Computed properties of Ta4Ga3Al (Pmm2)

This crystal was derived from Zr4Ga3Al (Pmm2) by replacing Zr by Ta.

Method
Structure relaxed by r2SCAN in our DFT code. Relaxed separately: the hybrid HSE06 (our DFT code) and PBEsol (our DFT code).

Computing times, on virtual CPUs of a shared AMD EPYC server
Method | k-points | One run
r2SCAN (our DFT code) | 9×9×4 | 70 s on 1 CPU
PBEsol (our DFT code) | 9×9×4 | 56 s on 1 CPU
MS-B86bl (VASP) | 9×9×4 | not given
r2SCAN+SOC (our DFT code) | 9×9×4 | 87 s on 2 CPUs
HSE06 (our DFT code) | 7×7×3 | 1.8 min on 2 CPUs
One run is the wall time to compute the 8-atom cell from scratch, at fixed geometry with those k-points, plus any analysis of its bands, orbitals and charges, which differs between methods.

HSE06 tends to make a metal's bands too wide and its moments too large, so a GGA is often nearer to measurement. The density of states is a broadened average over interpolated bands, and can be 20% or more from the value at the Fermi level itself.

Properties
Property | Method and value
Formation energy (eV/atom) | r2SCAN gives −0.262, HSE06 gives −0.293, PBEsol gives −0.229
Volume per atom (Å³) | r2SCAN gives 16.24, HSE06 gives 16.27, PBEsol gives 16.04
Bulk modulus (GPa) | r2SCAN gives 180, HSE06 gives 180, PBEsol gives 180
Density of states at E_F (states/eV per atom) | r2SCAN gives 0.22, HSE06 gives 0.20, PBEsol gives 0.23
Shear modulus (GPa) | r2SCAN gives 79, HSE06 gives 75, PBEsol gives 79
Debye temperature from elasticity (K) | r2SCAN gives 334, HSE06 gives 326, PBEsol gives 333

It has no band gap in r2SCAN, and the states at the Fermi level are mainly Ta d. It has none in HSE06 either.

Stability
At 0 K, PBEsol finds no imaginary vibration at the zone centre.

Structure
The crystal is orthorhombic (Pmm2). Its primitive cell in JSON:
{"lattice_angstrom": [[3.7631, 0.0, 0.0], [0.0, 3.4729, 0.0], [0.0, 0.0, 9.9391]], "species": ["Al", "Ga", "Ga", "Ga", "Ta", "Ta", "Ta", "Ta"], "fractional": [[0.5, 0.5, 0.9305], [0.0, 0.0, 0.2783], [0.0, 0.5, 0.7775], [0.5, 0.0, 0.4319], [0.0, 0.0, 0.0144], [0.0, 0.5, 0.5135], [0.5, 0.0, 0.6958], [0.5, 0.5, 0.1958]]}